Crystal record: ZrTi6SnSi3 (R3m)

This crystal was derived from ZrTi6Sn4 (R-3m) by replacing 75% of the Sn by Si in an ordered pattern.

How was it computed?
The geometry is from r2SCAN (VASP, 450 eV cutoff) under symmetry constraints. Values from PBEsol (VASP) and the machine-learned potential PET-OMAD-S follow a separate relaxation.

Computing times, on virtual CPUs of a shared Intel Xeon server
Method | k-points | One run
r2SCAN (VASP) | 7×7×7 | 2 min on 6 CPUs
PBEsol (VASP) | 7×7×7 | 2.7 min on 2 CPUs
OFR2 (VASP) | 7×7×7 | 3.5 min on 2 CPUs
PET-OMAD-S | n/a | under 1 s on 1 CPU
One run is the wall time to compute the 11-atom cell from scratch, at fixed geometry with those k-points, plus any analysis of its bands, orbitals and charges, which differs between methods.

The density of states is a broadened average over interpolated bands, and can be 20% or more from the value at the Fermi level itself.

Where are the atoms?
The crystal is trigonal (R3m). Its primitive cell in POSCAR format:
ZrTi6SnSi3
1.0
2.7456 -4.7556 0
5.4912 0 0
-2.7456 1.5852 7.062
Ti Zr Si Sn
6 1 3 1
Direct
0.611 0.1036 0.3256
0.3937 0.8864 0.6738
0.611 0.611 0.3256
0.3937 0.3937 0.6738
0.1036 0.611 0.3256
0.8864 0.3937 0.6738
0 0 0.0001
0.1249 0.1249 0.3747
0.8756 0.8756 0.6268
0.6673 0.6673 0.0019
0.3327 0.3327 0.9982

What does the calculation predict?
Method | Formation energy (eV/atom) | Volume per atom (Å³) | Bulk modulus (GPa) | Density of states within 0.4 eV of E_F (states/eV per atom)
r2SCAN | −0.611 | 16.77 | n/a | 0.83
PBEsol | −0.649 | 16.28 | n/a | 0.92
PET-OMAD-S | −0.671 | 16.22 | 127 | n/a

It has no band gap in r2SCAN, and the states at the Fermi level are mainly Ti d.

What is known of its stability?
At 0 K, PET-OMAD-S finds no imaginary vibration in a supercell of 44 atoms. Its r2SCAN energy of mixing from ZrTi6Sn4 and ZrTi6Si4 in the R-3m structure is −7 meV/atom.